Relaxed structures: La2Cu3ZnAl4

One point defect at a time was put into La2Cu3ZnAl4: Al vacancy (site 3 of 3); La vacancy; Al-on-La antisite. The perfect cell has 30 atoms. Its lattice was held, and the atoms relaxed.

La2Cu3ZnAl4 (P-4m2), relaxed in r2SCAN:
{"group": "P-4m2", "cell": {"a": 4.295, "c": 10.29}, "sites": [["Al", "1c", 0.5, 0.5, 0.5], ["Al", "1d", 0, 0, 0.5], ["Al", "2g", 0, 0.5, 0.132], ["Cu", "1a", 0, 0, 0], ["Cu", "2g", 0, 0.5, 0.3731], ["La", "2g", 0, 0.5, 0.7527], ["Zn", "1b", 0.5, 0.5, 0]]}

La2Cu3ZnAl4 (P-4m2), relaxed in PBEsol:
{"group": "P-4m2", "cell": {"a": 4.27, "c": 10.155}, "sites": [["Al", "1c", 0.5, 0.5, 0.5], ["Al", "1d", 0, 0, 0.5], ["Al", "2g", 0, 0.5, 0.1333], ["Cu", "1a", 0, 0, 0], ["Cu", "2g", 0, 0.5, 0.3734], ["La", "2g", 0, 0.5, 0.7532], ["Zn", "1b", 0.5, 0.5, 0]]}

A neutral Al vacancy (site 3 of 3) in La2Cu3ZnAl4 (P-4m2), 30-atom cell, relaxed in r2SCAN:
29
Lattice="4.2953 4.2953 0 -8.5907 4.2953 0 0 0 10.2904" pbc="T T T"
Cu 0.038 0.119 0.032
Cu -0.038 4.176 0.032
Cu -4.295 4.295 0.024
Zn -2.148 6.443 0.004
Al -6.409 4.325 1.339
Al -2.181 4.266 1.339
Al 2.148 4.295 1.272
La -4.278 6.439 2.506
La -0.018 6.447 2.506
La 0 2.148 2.599
Cu -6.44 4.295 3.833
Cu -2.151 4.296 3.833
Cu 2.148 4.295 3.787
Al -2.213 2.143 5.14
Al 0.011 4.362 5.139
Al -6.378 6.448 5.14
Al -4.306 8.524 5.139
Al -4.295 4.295 5.185
Al -2.148 6.443 5.173
Cu 0 2.148 6.265
Cu -4.295 2.153 6.539
Cu -4.296 6.438 6.539
La 2.148 4.295 7.738
La -6.496 4.295 7.769
La -2.095 4.296 7.769
Al -4.181 2.151 9.046
Al -4.409 6.439 9.046
Zn 1.772 2.141 10.208
Zn -1.772 2.155 10.208

A neutral Al vacancy (site 3 of 3) in La2Cu3ZnAl4 (P-4m2), 30-atom cell, relaxed in PBEsol:
29
Lattice="4.2701 4.2701 0 -8.5402 4.2701 0 0 0 10.1548" pbc="T T T"
Cu 0.039 0.119 0.012
Cu -0.039 4.151 0.012
Cu -4.27 4.27 0.026
Zn -2.135 6.405 0.004
Al 2.135 4.27 1.249
Al -2.168 4.23 1.327
Al -6.372 4.31 1.327
La -4.252 6.408 2.468
La -0.018 6.402 2.468
La 0 2.135 2.564
Cu 2.135 4.27 3.734
Cu -6.404 4.273 3.782
Cu -2.136 4.267 3.782
Al -2.181 2.13 5.079
Al -4.27 4.27 5.111
Al 0.011 4.318 5.077
Al -6.359 6.41 5.079
Al -2.135 6.405 5.097
Al -4.281 8.493 5.077
Cu 0 2.135 6.279
Cu -4.268 2.14 6.451
Cu -4.272 6.4 6.451
La 2.135 4.27 7.644
La -6.455 4.253 7.674
La -2.085 4.287 7.674
Al -4.135 2.137 8.929
Al -4.405 6.404 8.929
Zn -1.698 2.14 10.032
Zn 1.698 2.131 10.032

A neutral La vacancy in La2Cu3ZnAl4 (P-4m2), 30-atom cell, relaxed in r2SCAN:
29
Lattice="4.2953 4.2953 0 -8.5907 4.2953 0 0 0 10.2904" pbc="T T T"
Zn -2.184 1.942 0.001
Zn 2.184 2.353 0.001
Zn -2.148 6.443 0.011
Al -2.006 4.168 1.29
Al -6.585 4.422 1.29
Al 2.148 4.295 1.64
La -4.346 2.21 2.532
La -4.244 6.381 2.532
Cu -6.407 4.256 3.785
Cu -2.183 4.334 3.785
Cu 2.148 4.295 4.026
Al -2.11 2.219 5.111
Al -8.522 4.329 5.112
Al -4.295 4.295 5.148
Al -0.069 4.261 5.112
Al -6.481 6.371 5.111
Al -2.148 6.443 5.144
Cu -4.302 2.155 6.43
Cu -4.289 6.436 6.43
Cu 0 2.148 6.485
La 2.148 4.295 7.612
La -6.45 4.3 7.781
La -2.141 4.29 7.781
Al -4.302 2.166 8.91
Al -4.288 6.424 8.91
Al 0 2.148 9.008
Cu 4.1 4.245 10.279
Cu -4.295 4.295 10.279
Cu 0.195 4.346 10.279

A neutral La vacancy in La2Cu3ZnAl4 (P-4m2), 30-atom cell, relaxed in PBEsol:
29
Lattice="4.2701 4.2701 0 -8.5402 4.2701 0 0 0 10.1548" pbc="T T T"
Zn -2.135 6.405 0.018
Al -1.98 4.132 1.274
Al -6.56 4.408 1.274
Al 2.135 4.27 1.641
La -4.326 2.203 2.49
La -4.214 6.337 2.49
Cu -6.363 4.225 3.727
Cu -2.178 4.315 3.727
Cu 2.135 4.27 3.998
Al -2.104 2.213 5.046
Al -0.076 4.242 5.046
Al -8.464 4.298 5.046
Al -6.437 6.327 5.046
Al -4.27 4.27 5.084
Al -2.135 6.405 5.08
Cu -4.276 2.142 6.346
Cu -4.264 6.398 6.346
Cu 0 2.135 6.395
La 2.135 4.27 7.505
La -6.414 4.277 7.689
La -2.126 4.263 7.689
Al -4.278 2.154 8.785
Al -4.262 6.387 8.785
Al 0 2.135 8.87
Zn -2.168 1.919 10.149
Zn 2.168 2.351 10.149
Cu 4.065 4.223 10.138
Cu 0.205 4.317 10.138
Cu -4.27 4.27 10.153

A neutral Al-on-La antisite in La2Cu3ZnAl4 (P-4m2), 30-atom cell, relaxed in r2SCAN:
30
Lattice="4.2953 4.2953 0 -8.5907 4.2953 0 0 0 10.2904" pbc="T T T"
Cu -4.295 4.295 0.025
Cu 0.176 4.302 0.056
Cu 4.119 4.288 0.056
Zn -2.148 6.443 0.054
Al 0 2.148 1.438
Al -2.067 4.201 1.352
Al -6.523 4.39 1.352
Al 2.148 4.295 1.659
La -4.327 2.173 2.603
La -4.264 6.418 2.603
Cu -6.408 4.263 3.841
Cu -2.183 4.328 3.841
Cu 2.148 4.295 4.055
Al -2.119 2.207 5.164
Al -8.528 4.322 5.174
Al -4.295 4.295 5.187
Al -0.063 4.268 5.174
Al -6.472 6.384 5.164
Al -2.148 6.443 5.185
Cu 0 2.148 6.495
Cu -4.308 2.155 6.468
Cu -4.283 6.436 6.468
La 2.148 4.295 7.663
La -6.425 4.298 7.809
La -2.165 4.293 7.809
Al 0 2.148 8.932
Al -0.024 6.431 8.939
Al -4.272 6.455 8.939
Zn -2.223 1.957 10.282
Zn 2.223 2.338 10.282

A neutral Al-on-La antisite in La2Cu3ZnAl4 (P-4m2), 30-atom cell, relaxed in PBEsol:
30
Lattice="4.2701 4.2701 0 -8.5402 4.2701 0 0 0 10.1548" pbc="T T T"
Cu -4.27 4.27 0.015
Zn -2.135 6.405 0.046
Cu 0.171 4.267 0.057
Cu 4.099 4.274 0.057
Al -2.067 4.182 1.32
Al -6.473 4.358 1.32
Al 0 2.135 1.581
Al 2.135 4.27 1.638
La -4.305 2.162 2.556
La -4.235 6.379 2.556
Cu -6.371 4.238 3.774
Cu -2.169 4.302 3.774
Cu 2.135 4.27 4.003
Al -2.107 2.193 5.093
Al -0.062 4.244 5.102
Al -8.479 4.296 5.102
Al -4.27 4.27 5.11
Al -6.433 6.347 5.093
Al -2.135 6.405 5.109
Cu -4.283 2.143 6.375
Cu 0 2.135 6.41
Cu -4.258 6.397 6.375
La 2.135 4.27 7.565
La -6.39 4.277 7.706
La -2.15 4.263 7.706
Al 0 2.135 8.822
Al -4.247 6.42 8.809
Al -0.023 6.39 8.809
Zn -2.197 1.944 10.145
Zn 2.197 2.326 10.145
